Relaxed structures: As2Se3

Biaxial strain was applied to As2Se3 in the (0001) plane. Positive strain is tensile. The atoms and the rest of the lattice relaxed, so that the only stress is the imposed one.

As2Se3 (R-3m), relaxed in HSE06+D3 (VASP):
{"group": "R-3m", "cell": {"a": 3.742, "c": 28.184}, "sites": [["As", "6c", 0, 0, 0.3951], ["Se", "3a", 0, 0, 0], ["Se", "6c", 0, 0, 0.2205]]}

As2Se3 (R-3m), relaxed in rev-vdW-DF2 (Quantum ESPRESSO):
{"group": "R-3m", "cell": {"a": 3.811, "c": 27.695}, "sites": [["As", "6c", 0, 0, 0.3969], ["Se", "3a", 0, 0, 0], ["Se", "6c", 0, 0, 0.2165]]}

As2Se3 (R-3m), relaxed in r2SCAN+D3(BJ) (VASP):
{"group": "R-3m", "cell": {"a": 3.765, "c": 27.997}, "sites": [["As", "6c", 0, 0, 0.3957], ["Se", "3a", 0, 0, 0], ["Se", "6c", 0, 0, 0.219]]}

As2Se3 (R-3m), relaxed in LDA (VASP):
{"group": "R-3m", "cell": {"a": 3.751, "c": 26.659}, "sites": [["As", "6c", 0, 0, 0.3978], ["Se", "3a", 0, 0, 0], ["Se", "6c", 0, 0, 0.2141]]}

As2Se3 (R-3m), relaxed in optPBE-vdW (VASP):
{"group": "R-3m", "cell": {"a": 3.849, "c": 28.53}, "sites": [["As", "6c", 0, 0, 0.3959], ["Se", "3a", 0, 0, 0], ["Se", "6c", 0, 0, 0.2189]]}

As2Se3 (R-3m), +1.2% biaxial strain in the (0001) plane, relaxed in HSE06+D3 (VASP):
{"group": "R-3m", "cell": {"a": 3.787, "c": 27.879}, "sites": [["As", "6c", 0, 0, 0.3952], ["Se", "3a", 0, 0, 0], ["Se", "6c", 0, 0, 0.2203]]}

As2Se3 (R-3m), +1.2% biaxial strain in the (0001) plane, relaxed in rev-vdW-DF2 (Quantum ESPRESSO):
{"group": "R-3m", "cell": {"a": 3.857, "c": 27.315}, "sites": [["As", "6c", 0, 0, 0.3972], ["Se", "3a", 0, 0, 0], ["Se", "6c", 0, 0, 0.2161]]}

As2Se3 (R-3m), +1.2% biaxial strain in the (0001) plane, relaxed in r2SCAN+D3(BJ) (VASP):
{"group": "R-3m", "cell": {"a": 3.81, "c": 27.664}, "sites": [["As", "6c", 0, 0, 0.3959], ["Se", "3a", 0, 0, 0], ["Se", "6c", 0, 0, 0.2187]]}

As2Se3 (R-3m), +1.2% biaxial strain in the (0001) plane, relaxed in LDA (VASP):
{"group": "R-3m", "cell": {"a": 3.796, "c": 26.298}, "sites": [["As", "6c", 0, 0, 0.3981], ["Se", "3a", 0, 0, 0], ["Se", "6c", 0, 0, 0.2137]]}

As2Se3 (R-3m), +1.2% biaxial strain in the (0001) plane, relaxed in optPBE-vdW (VASP):
{"group": "R-3m", "cell": {"a": 3.895, "c": 28.142}, "sites": [["As", "6c", 0, 0, 0.3963], ["Se", "3a", 0, 0, 0], ["Se", "6c", 0, 0, 0.2185]]}

As2Se3 (R-3m), +2.4% biaxial strain in the (0001) plane, relaxed in HSE06+D3 (VASP):
{"group": "R-3m", "cell": {"a": 3.832, "c": 27.532}, "sites": [["As", "6c", 0, 0, 0.3955], ["Se", "3a", 0, 0, 0], ["Se", "6c", 0, 0, 0.22]]}

As2Se3 (R-3m), +2.4% biaxial strain in the (0001) plane, relaxed in rev-vdW-DF2 (Quantum ESPRESSO):
{"group": "R-3m", "cell": {"a": 3.903, "c": 26.918}, "sites": [["As", "6c", 0, 0, 0.3976], ["Se", "3a", 0, 0, 0], ["Se", "6c", 0, 0, 0.2156]]}

As2Se3 (R-3m), +2.4% biaxial strain in the (0001) plane, relaxed in r2SCAN+D3(BJ) (VASP):
{"group": "R-3m", "cell": {"a": 3.855, "c": 27.313}, "sites": [["As", "6c", 0, 0, 0.3962], ["Se", "3a", 0, 0, 0], ["Se", "6c", 0, 0, 0.2184]]}

As2Se3 (R-3m), +2.4% biaxial strain in the (0001) plane, relaxed in LDA (VASP):
{"group": "R-3m", "cell": {"a": 3.841, "c": 25.95}, "sites": [["As", "6c", 0, 0, 0.3984], ["Se", "3a", 0, 0, 0], ["Se", "6c", 0, 0, 0.2133]]}

As2Se3 (R-3m), +2.4% biaxial strain in the (0001) plane, relaxed in optPBE-vdW (VASP):
{"group": "R-3m", "cell": {"a": 3.941, "c": 27.728}, "sites": [["As", "6c", 0, 0, 0.3967], ["Se", "3a", 0, 0, 0], ["Se", "6c", 0, 0, 0.2179]]}

As2Se3 (R-3m), +3.6% biaxial strain in the (0001) plane, relaxed in HSE06+D3 (VASP):
{"group": "R-3m", "cell": {"a": 3.877, "c": 27.187}, "sites": [["As", "6c", 0, 0, 0.3958], ["Se", "3a", 0, 0, 0], ["Se", "6c", 0, 0, 0.2197]]}

As2Se3 (R-3m), +3.6% biaxial strain in the (0001) plane, relaxed in rev-vdW-DF2 (Quantum ESPRESSO):
{"group": "R-3m", "cell": {"a": 3.948, "c": 26.532}, "sites": [["As", "6c", 0, 0, 0.398], ["Se", "3a", 0, 0, 0], ["Se", "6c", 0, 0, 0.2151]]}

As2Se3 (R-3m), +3.6% biaxial strain in the (0001) plane, relaxed in r2SCAN+D3(BJ) (VASP):
{"group": "R-3m", "cell": {"a": 3.9, "c": 26.952}, "sites": [["As", "6c", 0, 0, 0.3965], ["Se", "3a", 0, 0, 0], ["Se", "6c", 0, 0, 0.218]]}

As2Se3 (R-3m), +3.6% biaxial strain in the (0001) plane, relaxed in LDA (VASP):
{"group": "R-3m", "cell": {"a": 3.886, "c": 25.612}, "sites": [["As", "6c", 0, 0, 0.3987], ["Se", "3a", 0, 0, 0], ["Se", "6c", 0, 0, 0.213]]}

As2Se3 (R-3m), +3.6% biaxial strain in the (0001) plane, relaxed in optPBE-vdW (VASP):
{"group": "R-3m", "cell": {"a": 3.988, "c": 27.317}, "sites": [["As", "6c", 0, 0, 0.3971], ["Se", "3a", 0, 0, 0], ["Se", "6c", 0, 0, 0.2173]]}

As2Se3 (R-3m), +3.6% biaxial strain in the (0001) plane, other dimensions held, relaxed in HSE06+D3 (VASP):
{"group": "R-3m", "cell": {"a": 3.877, "c": 28.195}, "sites": [["As", "6c", 0, 0, 0.3939], ["Se", "3a", 0, 0, 0], ["Se", "6c", 0, 0, 0.2232]]}

As2Se3 (R-3m), +3.6% biaxial strain in the (0001) plane, other dimensions held, relaxed in rev-vdW-DF2 (Quantum ESPRESSO):
{"group": "R-3m", "cell": {"a": 3.948, "c": 27.696}, "sites": [["As", "6c", 0, 0, 0.396], ["Se", "3a", 0, 0, 0], ["Se", "6c", 0, 0, 0.219]]}

As2Se3 (R-3m), +3.6% biaxial strain in the (0001) plane, other dimensions held, relaxed in r2SCAN+D3(BJ) (VASP):
{"group": "R-3m", "cell": {"a": 3.9, "c": 27.999}, "sites": [["As", "6c", 0, 0, 0.3947], ["Se", "3a", 0, 0, 0], ["Se", "6c", 0, 0, 0.2215]]}

As2Se3 (R-3m), +3.6% biaxial strain in the (0001) plane, other dimensions held, relaxed in LDA (VASP):
{"group": "R-3m", "cell": {"a": 3.886, "c": 26.66}, "sites": [["As", "6c", 0, 0, 0.397], ["Se", "3a", 0, 0, 0], ["Se", "6c", 0, 0, 0.2165]]}

As2Se3 (R-3m), +3.6% biaxial strain in the (0001) plane, other dimensions held, relaxed in optPBE-vdW (VASP):
{"group": "R-3m", "cell": {"a": 3.988, "c": 28.53}, "sites": [["As", "6c", 0, 0, 0.395], ["Se", "3a", 0, 0, 0], ["Se", "6c", 0, 0, 0.2214]]}
